Relaxed structures: Mo3Rh

In Mo3Rh, a fraction x of the Rh atoms was replaced by Ni. Every composition used one cell of 8 atoms with 2 of these sites, and the atoms and the lattice relaxed.

Mo3Rh (Pm-3n), relaxed in OFR2 (VASP):
{"group": "Pm-3n", "cell": {"a": 4.938}, "sites": [["Mo", "6c", 0, 0.5, 0.25], ["Rh", "2a", 0, 0, 0]]}

Mo3Rh (Pm-3n), relaxed in HSE06 (VASP):
{"group": "Pm-3n", "cell": {"a": 4.93}, "sites": [["Mo", "6c", 0, 0.5, 0.25], ["Rh", "2a", 0, 0, 0]]}

Mo6NiRh (Pm-3), relaxed in r2SCAN (VASP):
{"group": "Pm-3", "cell": {"a": 4.916}, "sites": [["Mo", "6f", 0, 0.5, 0.2479], ["Ni", "1a", 0, 0, 0], ["Rh", "1b", 0.5, 0.5, 0.5]]}

Mo6NiRh (Pm-3), relaxed in PBEsol (Quantum ESPRESSO):
{"group": "Pm-3", "cell": {"a": 4.88}, "sites": [["Mo", "6f", 0, 0.5, 0.2481], ["Ni", "1a", 0, 0, 0], ["Rh", "1b", 0.5, 0.5, 0.5]]}

Mo6NiRh (Pm-3), relaxed in LDA (GPAW):
{"group": "Pm-3", "cell": {"a": 4.848}, "sites": [["Mo", "6f", 0, 0.5, 0.2473], ["Ni", "1a", 0, 0, 0], ["Rh", "1b", 0.5, 0.5, 0.5]]}

Mo6NiRh (Pm-3), relaxed in OFR2 (VASP):
{"group": "Pm-3", "cell": {"a": 4.894}, "sites": [["Mo", "6f", 0, 0.5, 0.248], ["Ni", "1a", 0, 0, 0], ["Rh", "1b", 0.5, 0.5, 0.5]]}

Mo6NiRh (Pm-3), relaxed in HSE06 (VASP):
{"group": "Pm-3", "cell": {"a": 4.885}, "sites": [["Mo", "6f", 0, 0.5, 0.2477], ["Ni", "1a", 0, 0, 0], ["Rh", "1b", 0.5, 0.5, 0.5]]}

Mo3Ni (Pm-3n), relaxed in LDA (GPAW):
{"group": "Pm-3n", "cell": {"a": 4.795}, "sites": [["Mo", "6c", 0, 0.5, 0.25], ["Ni", "2a", 0, 0, 0]]}

Mo3Ni (Pm-3n), relaxed in OFR2 (VASP):
{"group": "Pm-3n", "cell": {"a": 4.843}, "sites": [["Mo", "6c", 0, 0.5, 0.25], ["Ni", "2a", 0, 0, 0]]}
